Relaxed structures: CdZn5

In CdZn5, one Zn atom in 20 (site 3 of 3) was replaced by Al or In. All runs used one cell of 24 atoms, in which the atoms and the lattice relaxed.

CdZn5 (P-6m2), relaxed in r2SCAN (VASP):
{"group": "P-6m2", "cell": {"a": 2.9, "c": 12.841}, "sites": [["Cd", "1a", 0, 0, 0], ["Zn", "1d", "1/3", "2/3", 0.5], ["Zn", "2g", 0, 0, 0.3416], ["Zn", "2h", "1/3", "2/3", 0.1843]]}

CdZn5 (P-6m2), relaxed in PBE (VASP):
{"group": "P-6m2", "cell": {"a": 2.941, "c": 13.207}, "sites": [["Cd", "1a", 0, 0, 0], ["Zn", "1f", "2/3", "1/3", 0.5], ["Zn", "2g", 0, 0, 0.3416], ["Zn", "2i", "2/3", "1/3", 0.1841]]}

Al substituting for Zn (site 3 of 3) in CdZn5 (P-6m2), 1 in 20, relaxed in r2SCAN (VASP):
{"group": "P-6m2", "cell": {"a": 5.711, "c": 13.337}, "sites": [["Al", "1b", 0, 0, 0.5], ["Cd", "1c", "1/3", "2/3", 0], ["Cd", "3j", 0.3335, 0.1667, 0], ["Zn", "2g", 0, 0, 0.1844], ["Zn", "2h", "1/3", "2/3", 0.3423], ["Zn", "3k", 0.5001, 0.0003, 0.5], ["Zn", "6n", 0.0009, 0.5004, 0.185], ["Zn", "6n", 0.3346, 0.1673, 0.3407]]}

Al substituting for Zn (site 3 of 3) in CdZn5 (P-6m2), 1 in 20, relaxed in PBE (VASP):
{"group": "P-6m2", "cell": {"a": 5.871, "c": 13.326}, "sites": [["Al", "1b", 0, 0, 0.5], ["Cd", "1c", "1/3", "2/3", 0], ["Cd", "3j", 0.3334, 0.1667, 0], ["Zn", "2g", 0, 0, 0.1835], ["Zn", "2h", "1/3", "2/3", 0.3413], ["Zn", "3k", 0, 0.5, 0.5], ["Zn", "6n", 0.0006, 0.5003, 0.1839], ["Zn", "6n", 0.3353, 0.1676, 0.3403]]}

In substituting for Zn (site 3 of 3) in CdZn5 (P-6m2), 1 in 20, relaxed in r2SCAN (VASP):
{"group": "P-6m2", "cell": {"a": 5.829, "c": 13.131}, "sites": [["Cd", "1c", "1/3", "2/3", 0], ["Cd", "3j", 0.3328, 0.1664, 0], ["In", "1b", 0, 0, 0.5], ["Zn", "2g", 0, 0, 0.1852], ["Zn", "2h", "1/3", "2/3", 0.3414], ["Zn", "3k", 0.0007, 0.5003, 0.5], ["Zn", "6n", 0.0096, 0.5048, 0.1803], ["Zn", "6n", 0.3537, 0.1769, 0.3342]]}

In substituting for Zn (site 3 of 3) in CdZn5 (P-6m2), 1 in 20, relaxed in PBE (VASP):
{"group": "P-6m2", "cell": {"a": 5.994, "c": 13.178}, "sites": [["Cd", "1c", "1/3", "2/3", 0], ["Cd", "3j", 0.3326, 0.1663, 0], ["In", "1b", 0, 0, 0.5], ["Zn", "2g", 0, 0, 0.1853], ["Zn", "2h", "1/3", "2/3", 0.3412], ["Zn", "3k", 0.0008, 0.5004, 0.5], ["Zn", "6n", 0.0097, 0.5048, 0.1801], ["Zn", "6n", 0.3545, 0.1772, 0.3342]]}
